Relaxed structures from a DFT study of Pb on Ti's site in TiO2 (I41/amd)

They can include metastable forms and reference structures, such as a clean host or a free molecule. Learned potentials proposed many of the starting structures, and made any amorphous part.

A periodic cell (O48PbTi23, charge -2), relaxed in DD-RSH-CAM:
72
Lattice="0 0 9.58 -7.5551 7.5551 0 -9.4438 -1.8888 4.79" pbc="T T T"
Ti -7.54 6.543 1.123
Ti -3.843 2.852 1.271
O -9.435 6.613 1.583
O -5.699 2.836 1.664
O -7.599 2.875 3.142
O -7.532 6.702 3.12
O -11.34 6.673 3.155
O -3.917 2.822 3.321
Ti -9.46 2.824 3.473
Ti -9.419 6.638 3.536
Ti -5.651 -0.937 3.6
O -9.445 0.943 3.598
Ti -5.695 2.807 3.647
O -9.426 4.865 3.866
O -1.928 0.989 4.043
O -13.219 4.722 4.021
O -5.728 4.73 4.03
O -5.753 0.921 4.064
O -9.394 -1.193 5.323
O -9.517 3.085 5.318
O -9.457 6.646 5.522
O -5.624 -0.959 5.566
O -13.267 2.848 5.569
O -5.68 2.822 5.601
Ti -9.462 4.791 5.913
Pb -9.442 0.946 5.991
Ti -1.881 0.954 5.987
Ti -13.222 4.723 5.987
Ti -5.675 4.714 5.986
Ti -5.597 0.928 6.066
O -15.096 4.691 6.407
O -7.564 4.72 6.373
O -11.348 4.766 6.408
O -3.74 0.944 6.451
O -7.303 0.865 6.657
O -11.581 1.012 6.651
O -1.846 0.893 7.929
O -9.466 4.629 7.91
O -5.66 4.652 7.943
O -13.222 4.717 7.953
O -5.52 0.961 8.106
Ti -7.576 4.691 8.326
O -9.44 0.943 8.38
Ti -3.747 0.965 8.438
Ti -15.117 4.708 8.375
Ti -11.323 4.735 8.372
Ti -7.561 0.927 8.502
Ti -11.331 0.959 8.497
O -7.563 6.467 8.658
O -7.48 -0.978 8.844
O -7.509 2.79 8.835
O -11.397 2.867 8.839
O -11.266 6.604 8.821
O -3.684 2.857 8.857
O -7.544 4.686 10.313
O -3.773 0.952 10.391
O -15.092 4.694 10.353
O -11.359 4.748 10.351
O -7.494 0.92 10.461
O -11.395 0.968 10.457
Ti -7.52 -0.979 10.78
Ti -7.564 2.826 10.778
Ti -11.369 2.87 10.776
Ti -11.325 6.619 10.779
O -9.419 -1.005 11.096
O -9.466 2.896 11.094
O -5.639 -0.961 11.204
O -13.247 2.853 11.202
O -7.525 -1.016 12.717
O -11.368 2.901 12.713
Ti -9.43 -0.947 13.057
Ti -13.237 2.824 13.181

A periodic cell (O48PbTi23, charge +1, net moment 1 μB), relaxed in DD-RSH-CAM:
72
Lattice="0 0 9.58 -7.5551 7.5551 0 -9.4438 -1.8888 4.79" pbc="T T T"
Ti -3.835 2.845 1.21
Ti -7.543 6.547 1.219
O -9.443 6.629 1.622
O -5.691 2.836 1.651
O -7.552 6.661 3.147
O -7.589 2.797 3.173
O -3.82 2.843 3.216
O -11.337 6.644 3.164
Ti -9.457 3.073 3.483
Ti -5.655 -0.946 3.603
Ti -5.669 2.822 3.625
Ti -9.452 6.707 3.568
O -9.444 0.944 3.719
O -5.683 0.937 4.041
O -1.927 0.977 4.045
O -13.217 4.721 4.021
O -5.709 4.719 4.022
O -9.434 4.826 3.956
O -9.422 -1.057 5.416
O -9.464 2.942 5.417
O -5.649 -0.952 5.563
O -13.247 2.838 5.564
O -5.637 2.829 5.57
O -9.458 6.625 5.561
Pb -9.444 0.942 5.993
Ti -5.609 0.93 6.001
Ti -1.887 0.959 6.002
Ti -13.22 4.72 5.99
Ti -5.665 4.711 5.989
Ti -9.454 4.783 6.009
O -3.751 0.945 6.438
O -15.106 4.705 6.422
O -11.335 4.744 6.42
O -7.554 4.71 6.413
O -11.45 0.945 6.5
O -7.436 0.948 6.499
O -9.448 4.662 7.936
O -5.624 0.927 8.004
O -1.855 0.973 7.962
O -13.221 4.717 7.958
O -5.662 4.679 7.955
O -9.443 0.941 8.104
Ti -3.778 0.955 8.413
Ti -7.547 4.627 8.357
Ti -15.099 4.701 8.385
Ti -11.345 4.744 8.385
Ti -7.517 0.907 8.463
Ti -11.378 0.983 8.463
O -7.561 6.505 8.745
O -7.506 -0.964 8.832
O -7.511 2.801 8.837
O -3.752 2.84 8.832
O -11.372 2.852 8.832
O -11.281 6.614 8.811
O -7.564 0.926 10.395
O -3.815 0.946 10.358
O -11.331 0.961 10.396
O -15.087 4.698 10.355
O -11.363 4.744 10.354
O -7.544 4.705 10.351
Ti -7.519 -0.983 10.776
Ti -7.556 2.817 10.792
Ti -11.364 2.869 10.777
Ti -11.331 6.62 10.78
O -9.433 -1.045 11.15
O -5.663 -0.952 11.214
O -13.223 2.845 11.216
O -9.452 2.938 11.15
O -7.558 -0.952 12.746
O -11.329 2.834 12.745
Ti -9.432 -1.185 13.061
Ti -13.233 2.836 13.183

A periodic cell (O48PbTi23, charge +3, atomic moments summing to 0.9 μB), relaxed in r2SCAN:
72
Lattice="0 0 9.58 -7.5551 7.5551 0 -9.4438 -1.8888 4.79" pbc="T T T"
Ti -3.882 2.85 1.194
Ti -7.754 6.417 1.212
O -5.727 2.828 1.632
O -9.477 6.82 1.57
O -7.498 6.643 3.11
O -7.606 2.765 3.192
O -3.846 2.853 3.227
O -11.328 6.636 3.161
Ti -9.469 3.013 3.538
Ti -5.655 -0.943 3.593
Ti -5.713 2.816 3.609
Ti -9.476 6.717 3.601
O -9.403 4.802 3.892
O -9.447 0.731 3.961
O -5.739 0.93 4.011
O -1.941 0.979 4.014
O -13.117 4.725 3.974
O -5.748 4.707 4.015
O -9.447 2.991 5.463
O -9.468 6.644 5.548
O -5.606 -0.951 5.569
O -5.692 2.826 5.602
O -13.348 2.87 5.595
O -8.243 -1.461 5.804
Ti -13.021 4.727 5.927
Ti -5.663 0.918 5.98
Pb -9.493 0.985 5.996
Ti -1.984 0.987 5.987
Ti -5.65 4.652 6.016
Ti -9.38 4.811 6.01
O -15.154 4.956 6.05
O -3.81 0.985 6.386
O -11.278 4.732 6.396
O -7.547 4.777 6.434
O -11.487 0.877 6.477
O -7.486 0.946 6.49
O -1.919 0.897 7.936
O -13.32 4.687 7.855
O -5.666 0.959 8.004
O -9.459 4.728 7.977
O -5.685 4.76 8.007
O -9.475 0.938 8.107
Ti -3.802 0.967 8.394
Ti -11.349 4.742 8.411
Ti -7.554 4.684 8.391
Ti -7.516 0.939 8.454
Ti -11.436 0.994 8.467
Ti -15.116 4.693 8.538
O -7.505 -0.96 8.801
O -7.551 2.847 8.812
O -11.404 2.87 8.804
O -3.759 2.853 8.805
O -11.379 6.613 8.768
O -7.679 6.668 8.886
O -3.88 0.965 10.347
O -7.595 0.926 10.413
O -11.361 0.974 10.414
O -15.085 4.704 10.384
O -7.56 4.678 10.414
O -11.337 4.759 10.374
Ti -11.39 6.655 10.745
Ti -7.5 -0.95 10.763
Ti -7.598 2.762 10.82
Ti -11.351 2.868 10.8
O -9.452 -0.97 11.082
O -9.475 2.89 11.146
O -5.665 -0.901 11.172
O -13.244 2.849 11.2
O -7.542 -1.091 12.719
O -11.338 2.808 12.775
Ti -9.45 -1.028 12.905
Ti -13.237 2.836 13.182
